Crystal record: Ba6CdAu (I4/mmm)

Ba6CdAu was modelled from Ba6MgAg (I4/mmm) by replacing Ag by Au, then replacing Mg by Cd.

Structure relaxed by r2SCAN in a DFT program. Relaxed separately: the hybrid HSE06, PBEsol and the machine-learned potential PET-MAD-S 1.6.

Computing times, on virtual CPUs of a shared AMD EPYC server
Method | k-points | One run
r2SCAN | 6×6×6 | 62 s on 1 CPU
PBEsol | 6×6×6 | 79 s on 1 CPU
r2SCAN+rVV10 | 6×6×6 | 37 s on 2 CPUs
HSE06 | 5×5×5 | 56 s on 8 CPUs
PET-MAD-S 1.6 | n/a | under 1 s on 1 CPU
One run is the wall time to compute the 8-atom cell from scratch, at fixed geometry with those k-points, plus any analysis of its bands, orbitals and charges, which differs between methods.

HSE06 tends to make a metal's bands too wide and its moments too large, so a GGA is often nearer to measurement. The density of states is a broadened average over interpolated bands, and can be 20% or more from the value at the Fermi level itself.

data_Ba6CdAu
_symmetry_space_group_name_H-M 'I4/mmm'
_symmetry_Int_Tables_number 139
_cell_length_a 5.938
_cell_length_b 5.938
_cell_length_c 22.474
_cell_angle_alpha 90
_cell_angle_beta 90
_cell_angle_gamma 90
loop_
_atom_site_label
_atom_site_fract_x
_atom_site_fract_y
_atom_site_fract_z
Cd1 0 0 0
Au1 0 0 0.5
Ba1 0 0 0.2462
Ba2 0 0.5 0.0852

Property | r2SCAN | HSE06 | PBEsol | PET-MAD-S 1.6
Formation energy (eV/atom) | −0.269 | −0.231 | −0.234 | −0.275
Volume per atom (Å³) | 49.53 | 50.85 | 45.12 | 48.28
Bulk modulus (GPa) | n/a | n/a | n/a | 13
Density of states at E_F (states/eV per atom) | 1.10 | 1.07 | 1.18 | n/a
Highest phonon at Γ (cm⁻¹) | n/a | n/a | 102 | 101

It has no band gap in r2SCAN, and the states at the Fermi level are mainly Ba d and Ba s. It has none in HSE06 either.

At 0 K, PBEsol finds no imaginary vibration at the zone centre, though PET-MAD-S 1.6 finds a vibration that is very soft or unstable.